Computed properties of Ga2TeSe (R-3m)

The starting structure is that of InTe (Fm-3m), with In replaced by Ga and half of the Te replaced by Se in one ordered arrangement.

How was it computed?
The geometry is from PBEsol (GPAW, 450 eV cutoff) under symmetry constraints. Values from the machine-learned potential PET-OMat-S follow a separate relaxation.

Computing times, on virtual CPUs of a shared server
Method | k-points | One run
PBEsol (GPAW) | 10×10×10 | 2.2 min on 2 CPUs
PET-OMat-S | n/a | under 1 s on 1 CPU
One run is the wall time to compute the 4-atom cell from scratch, at fixed geometry with those k-points, plus any analysis of its bands, orbitals and charges, which differs between methods.

The density of states is a broadened average over interpolated bands, and can be 20% or more from the value at the Fermi level itself. The Fermi velocity is from interpolated bands, which at times puts it 10 to 20% too low.

Where are the atoms?
{"space_group": "R-3m (No. 166, hexagonal axes)", "abc_angstrom": [3.964, 3.964, 19.513], "angles": [90, 90, 120], "sites": [["Ga", "6c", 0, 0, 0.2449], ["Se", "3b", 0, 0, 0.5], ["Te", "3a", 0, 0, 0]]}

What does the calculation predict?
Property | Method and value
Formation energy (eV/atom) | PBEsol gives −0.317, PET-OMat-S gives −0.254
Volume per atom (Å³) | PBEsol gives 22.13, PET-OMat-S gives 23.76
Density of states at E_F (states/eV per atom) | PBEsol gives 0.40
Mean Fermi velocity (10⁵ m/s) | PBEsol gives 9.6

It has no band gap in PBEsol, and the states at the Fermi level are mainly Ga s, Te p and Se p.

What is known of its stability?
At 0 K, PET-OMat-S finds almost no stiffness against one strain.